Relaxed structures: Au3Ag2In

In Au3Ag2In, every Ag atom was replaced by Pd or Sn. Each began in the structure of Au3Ag2In, and the atoms and the lattice relaxed within its symmetry.

Au3Ag2In (P-6m2), relaxed in LDA (VASP):
{"group": "P-6m2", "cell": {"a": 2.934, "c": 13.867}, "sites": [["Ag", "2h", "1/3", "2/3", 0.3289], ["Au", "1c", "1/3", "2/3", 0], ["Au", "2i", "2/3", "1/3", 0.1658], ["In", "1f", "2/3", "1/3", 0.5]]}

Au3Ag2In (P-6m2), relaxed in MS-PBEl (VASP):
{"group": "P-6m2", "cell": {"a": 2.978, "c": 14.041}, "sites": [["Ag", "2h", "1/3", "2/3", 0.3273], ["Au", "1c", "1/3", "2/3", 0], ["Au", "2i", "2/3", "1/3", 0.1639], ["In", "1f", "2/3", "1/3", 0.5]]}

Au3Ag2In (P-6m2), relaxed in optB88-vdW (SIESTA):
{"group": "P-6m2", "cell": {"a": 3.023, "c": 14.439}, "sites": [["Ag", "2h", "1/3", "2/3", 0.3268], ["Au", "1c", "1/3", "2/3", 0], ["Au", "2i", "2/3", "1/3", 0.1649], ["In", "1f", "2/3", "1/3", 0.5]]}

Au3Pd2In (P-6m2), relaxed in LDA (VASP):
{"group": "P-6m2", "cell": {"a": 2.925, "c": 13.283}, "sites": [["Au", "1c", "1/3", "2/3", 0], ["Au", "2i", "2/3", "1/3", 0.1728], ["In", "1f", "2/3", "1/3", 0.5], ["Pd", "2h", "1/3", "2/3", 0.3404]]}

Au3Pd2In (P-6m2), relaxed in MS-PBEl (VASP):
{"group": "P-6m2", "cell": {"a": 2.963, "c": 13.39}, "sites": [["Au", "1c", "1/3", "2/3", 0], ["Au", "2i", "2/3", "1/3", 0.1718], ["In", "1f", "2/3", "1/3", 0.5], ["Pd", "2h", "1/3", "2/3", 0.3402]]}

Au3Pd2In (P-6m2), relaxed in optB88-vdW (SIESTA):
{"group": "P-6m2", "cell": {"a": 3.024, "c": 13.638}, "sites": [["Au", "1c", "1/3", "2/3", 0], ["Au", "2i", "2/3", "1/3", 0.1736], ["In", "1f", "2/3", "1/3", 0.5], ["Pd", "2h", "1/3", "2/3", 0.341]]}

Au3Sn2In (P-6m2), unstable to distortion according to a learned potential, relaxed in LDA (VASP):
{"group": "P-6m2", "cell": {"a": 3.317, "c": 13.534}, "sites": [["Au", "1c", "1/3", "2/3", 0], ["Au", "2i", "2/3", "1/3", 0.1466], ["In", "1f", "2/3", "1/3", 0.5], ["Sn", "2h", "1/3", "2/3", 0.2961]]}

Au3Sn2In (P-6m2), unstable to distortion according to a learned potential, relaxed in MS-PBEl (VASP) (doubtful: it relaxed to a cell whose proportions differ from the given one's by over 8%):
{"group": "P-6m2", "cell": {"a": 3.529, "c": 12.739}, "sites": [["Au", "1c", "1/3", "2/3", 0], ["Au", "2i", "2/3", "1/3", 0.1465], ["In", "1f", "2/3", "1/3", 0.5], ["Sn", "2h", "1/3", "2/3", 0.2927]]}

Au3Pd2In (P-6m2), held on the lattice of Au3Ag2In, relaxed in PBEsol (our DFT code):
{"group": "P-6m2", "cell": {"a": 2.962, "c": 13.993}, "sites": [["Au", "1c", "1/3", "2/3", 0], ["Au", "2i", "2/3", "1/3", 0.1743], ["In", "1f", "2/3", "1/3", 0.5], ["Pd", "2h", "1/3", "2/3", 0.342]]}

Au3Pd2In (P-6m2), held on the lattice of Au3Ag2In, relaxed in LDA (VASP):
{"group": "P-6m2", "cell": {"a": 2.934, "c": 13.867}, "sites": [["Au", "1c", "1/3", "2/3", 0], ["Au", "2i", "2/3", "1/3", 0.1743], ["In", "1f", "2/3", "1/3", 0.5], ["Pd", "2h", "1/3", "2/3", 0.3417]]}

Au3Pd2In (P-6m2), held on the lattice of Au3Ag2In, relaxed in MS-PBEl (VASP):
{"group": "P-6m2", "cell": {"a": 2.978, "c": 14.043}, "sites": [["Au", "1c", "1/3", "2/3", 0], ["Au", "2i", "2/3", "1/3", 0.1739], ["In", "1f", "2/3", "1/3", 0.5], ["Pd", "2h", "1/3", "2/3", 0.3423]]}
